Relaxed structures: Na5H4F

Biaxial strain was applied to Na5H4F in the (0001) plane. Positive strain is tensile. Indices refer to the conventional cell of the ordered crystal (R-3m). On the cubic axes of the simpler crystal in which H and F aren't told apart, (0001) is of the type {111}. The atoms and the rest of the lattice relaxed, so that the only stress is the imposed one.

Na5H4F (R-3m), relaxed in PBEsol (VASP):
{"group": "R-3m", "cell": {"a": 3.36, "c": 41.139}, "sites": [["F", "3b", 0, 0, 0.5], ["H", "6c", 0, 0, 0.101], ["H", "6c", 0, 0, 0.2997], ["Na", "3a", 0, 0, 0], ["Na", "6c", 0, 0, 0.1988], ["Na", "6c", 0, 0, 0.4007]]}

Na5H4F (R-3m), relaxed in r2SCAN (VASP):
{"group": "R-3m", "cell": {"a": 3.345, "c": 40.969}, "sites": [["F", "3b", 0, 0, 0.5], ["H", "6c", 0, 0, 0.1013], ["H", "6c", 0, 0, 0.2996], ["Na", "3a", 0, 0, 0], ["Na", "6c", 0, 0, 0.1985], ["Na", "6c", 0, 0, 0.4008]]}

Na5H4F (R-3m), relaxed in vdW-DF (SIESTA):
{"group": "R-3m", "cell": {"a": 3.426, "c": 41.952}, "sites": [["F", "3b", 0, 0, 0.5], ["H", "6c", 0, 0, 0.1006], ["H", "6c", 0, 0, 0.2998], ["Na", "3a", 0, 0, 0], ["Na", "6c", 0, 0, 0.1993], ["Na", "6c", 0, 0, 0.4004]]}

Na5H4F (R-3m), -1% biaxial strain in the (0001) plane, relaxed in HSE06 (VASP):
{"group": "R-3m", "cell": {"a": 3.337, "c": 41.471}, "sites": [["F", "3b", 0, 0, 0.5], ["H", "6c", 0, 0, 0.1009], ["H", "6c", 0, 0, 0.2997], ["Na", "3a", 0, 0, 0], ["Na", "6c", 0, 0, 0.1988], ["Na", "6c", 0, 0, 0.4006]]}

Na5H4F (R-3m), -1% biaxial strain in the (0001) plane, relaxed in PBEsol (VASP):
{"group": "R-3m", "cell": {"a": 3.326, "c": 41.312}, "sites": [["F", "3b", 0, 0, 0.5], ["H", "6c", 0, 0, 0.1009], ["H", "6c", 0, 0, 0.2997], ["Na", "3a", 0, 0, 0], ["Na", "6c", 0, 0, 0.1989], ["Na", "6c", 0, 0, 0.4006]]}

Na5H4F (R-3m), -1% biaxial strain in the (0001) plane, relaxed in r2SCAN (VASP):
{"group": "R-3m", "cell": {"a": 3.312, "c": 41.127}, "sites": [["F", "3b", 0, 0, 0.5], ["H", "6c", 0, 0, 0.1012], ["H", "6c", 0, 0, 0.2996], ["Na", "3a", 0, 0, 0], ["Na", "6c", 0, 0, 0.1985], ["Na", "6c", 0, 0, 0.4007]]}

Na5H4F (R-3m), -1% biaxial strain in the (0001) plane, relaxed in vdW-DF (SIESTA):
{"group": "R-3m", "cell": {"a": 3.391, "c": 42.082}, "sites": [["F", "3b", 0, 0, 0.5], ["H", "6c", 0, 0, 0.1006], ["H", "6c", 0, 0, 0.2998], ["Na", "3a", 0, 0, 0], ["Na", "6c", 0, 0, 0.1994], ["Na", "6c", 0, 0, 0.4004]]}

Na5H4F (R-3m), -0.5% biaxial strain in the (0001) plane, relaxed in HSE06 (VASP):
{"group": "R-3m", "cell": {"a": 3.354, "c": 41.392}, "sites": [["F", "3b", 0, 0, 0.5], ["H", "6c", 0, 0, 0.1009], ["H", "6c", 0, 0, 0.2997], ["Na", "3a", 0, 0, 0], ["Na", "6c", 0, 0, 0.1988], ["Na", "6c", 0, 0, 0.4007]]}

Na5H4F (R-3m), -0.5% biaxial strain in the (0001) plane, relaxed in PBEsol (VASP):
{"group": "R-3m", "cell": {"a": 3.343, "c": 41.226}, "sites": [["F", "3b", 0, 0, 0.5], ["H", "6c", 0, 0, 0.1009], ["H", "6c", 0, 0, 0.2997], ["Na", "3a", 0, 0, 0], ["Na", "6c", 0, 0, 0.1988], ["Na", "6c", 0, 0, 0.4006]]}

Na5H4F (R-3m), -0.5% biaxial strain in the (0001) plane, relaxed in r2SCAN (VASP):
{"group": "R-3m", "cell": {"a": 3.329, "c": 41.049}, "sites": [["F", "3b", 0, 0, 0.5], ["H", "6c", 0, 0, 0.1012], ["H", "6c", 0, 0, 0.2996], ["Na", "3a", 0, 0, 0], ["Na", "6c", 0, 0, 0.1985], ["Na", "6c", 0, 0, 0.4008]]}

Na5H4F (R-3m), -0.5% biaxial strain in the (0001) plane, relaxed in vdW-DF (SIESTA):
{"group": "R-3m", "cell": {"a": 3.408, "c": 42.017}, "sites": [["F", "3b", 0, 0, 0.5], ["H", "6c", 0, 0, 0.1006], ["H", "6c", 0, 0, 0.2998], ["Na", "3a", 0, 0, 0], ["Na", "6c", 0, 0, 0.1994], ["Na", "6c", 0, 0, 0.4004]]}

Na5H4F (R-3m), +0.5% biaxial strain in the (0001) plane, relaxed in HSE06 (VASP):
{"group": "R-3m", "cell": {"a": 3.387, "c": 41.238}, "sites": [["F", "3b", 0, 0, 0.5], ["H", "6c", 0, 0, 0.101], ["H", "6c", 0, 0, 0.2996], ["Na", "3a", 0, 0, 0], ["Na", "6c", 0, 0, 0.1987], ["Na", "6c", 0, 0, 0.4007]]}

Na5H4F (R-3m), +0.5% biaxial strain in the (0001) plane, relaxed in PBEsol (VASP):
{"group": "R-3m", "cell": {"a": 3.377, "c": 41.052}, "sites": [["F", "3b", 0, 0, 0.5], ["H", "6c", 0, 0, 0.101], ["H", "6c", 0, 0, 0.2996], ["Na", "3a", 0, 0, 0], ["Na", "6c", 0, 0, 0.1987], ["Na", "6c", 0, 0, 0.4007]]}

Na5H4F (R-3m), +0.5% biaxial strain in the (0001) plane, relaxed in r2SCAN (VASP):
{"group": "R-3m", "cell": {"a": 3.362, "c": 40.892}, "sites": [["F", "3b", 0, 0, 0.5], ["H", "6c", 0, 0, 0.1013], ["H", "6c", 0, 0, 0.2996], ["Na", "3a", 0, 0, 0], ["Na", "6c", 0, 0, 0.1984], ["Na", "6c", 0, 0, 0.4009]]}

Na5H4F (R-3m), +0.5% biaxial strain in the (0001) plane, relaxed in vdW-DF (SIESTA):
{"group": "R-3m", "cell": {"a": 3.443, "c": 41.89}, "sites": [["F", "3b", 0, 0, 0.5], ["H", "6c", 0, 0, 0.1007], ["H", "6c", 0, 0, 0.2998], ["Na", "3a", 0, 0, 0], ["Na", "6c", 0, 0, 0.1993], ["Na", "6c", 0, 0, 0.4005]]}

Na5H4F (R-3m), +1% biaxial strain in the (0001) plane, relaxed in HSE06 (VASP):
{"group": "R-3m", "cell": {"a": 3.404, "c": 41.157}, "sites": [["F", "3b", 0, 0, 0.5], ["H", "6c", 0, 0, 0.101], ["H", "6c", 0, 0, 0.2996], ["Na", "3a", 0, 0, 0], ["Na", "6c", 0, 0, 0.1987], ["Na", "6c", 0, 0, 0.4007]]}

Na5H4F (R-3m), +1% biaxial strain in the (0001) plane, relaxed in PBEsol (VASP):
{"group": "R-3m", "cell": {"a": 3.394, "c": 40.963}, "sites": [["F", "3b", 0, 0, 0.5], ["H", "6c", 0, 0, 0.101], ["H", "6c", 0, 0, 0.2996], ["Na", "3a", 0, 0, 0], ["Na", "6c", 0, 0, 0.1987], ["Na", "6c", 0, 0, 0.4007]]}

Na5H4F (R-3m), +1% biaxial strain in the (0001) plane, relaxed in r2SCAN (VASP):
{"group": "R-3m", "cell": {"a": 3.379, "c": 40.81}, "sites": [["F", "3b", 0, 0, 0.5], ["H", "6c", 0, 0, 0.1014], ["H", "6c", 0, 0, 0.2995], ["Na", "3a", 0, 0, 0], ["Na", "6c", 0, 0, 0.1984], ["Na", "6c", 0, 0, 0.4009]]}

Na5H4F (R-3m), +1% biaxial strain in the (0001) plane, relaxed in vdW-DF (SIESTA):
{"group": "R-3m", "cell": {"a": 3.46, "c": 41.829}, "sites": [["F", "3b", 0, 0, 0.5], ["H", "6c", 0, 0, 0.1007], ["H", "6c", 0, 0, 0.2998], ["Na", "3a", 0, 0, 0], ["Na", "6c", 0, 0, 0.1992], ["Na", "6c", 0, 0, 0.4005]]}

Na5H4F (R-3m), +1% biaxial strain in the (0001) plane, other dimensions held, relaxed in HSE06 (VASP):
{"group": "R-3m", "cell": {"a": 3.404, "c": 41.314}, "sites": [["F", "3b", 0, 0, 0.5], ["H", "6c", 0, 0, 0.1011], ["H", "6c", 0, 0, 0.2996], ["Na", "3a", 0, 0, 0], ["Na", "6c", 0, 0, 0.1986], ["Na", "6c", 0, 0, 0.4008]]}

Na5H4F (R-3m), +1% biaxial strain in the (0001) plane, other dimensions held, relaxed in PBEsol (VASP):
{"group": "R-3m", "cell": {"a": 3.394, "c": 41.139}, "sites": [["F", "3b", 0, 0, 0.5], ["H", "6c", 0, 0, 0.1011], ["H", "6c", 0, 0, 0.2996], ["Na", "3a", 0, 0, 0], ["Na", "6c", 0, 0, 0.1986], ["Na", "6c", 0, 0, 0.4007]]}

Na5H4F (R-3m), +1% biaxial strain in the (0001) plane, other dimensions held, relaxed in r2SCAN (VASP):
{"group": "R-3m", "cell": {"a": 3.379, "c": 40.975}, "sites": [["F", "3b", 0, 0, 0.5], ["H", "6c", 0, 0, 0.1013], ["H", "6c", 0, 0, 0.2996], ["Na", "3a", 0, 0, 0], ["Na", "6c", 0, 0, 0.1983], ["Na", "6c", 0, 0, 0.4009]]}

Na5H4F (R-3m), +1% biaxial strain in the (0001) plane, other dimensions held, relaxed in vdW-DF (SIESTA):
{"group": "R-3m", "cell": {"a": 3.46, "c": 41.951}, "sites": [["F", "3b", 0, 0, 0.5], ["H", "6c", 0, 0, 0.1007], ["H", "6c", 0, 0, 0.2997], ["Na", "3a", 0, 0, 0], ["Na", "6c", 0, 0, 0.1992], ["Na", "6c", 0, 0, 0.4005]]}
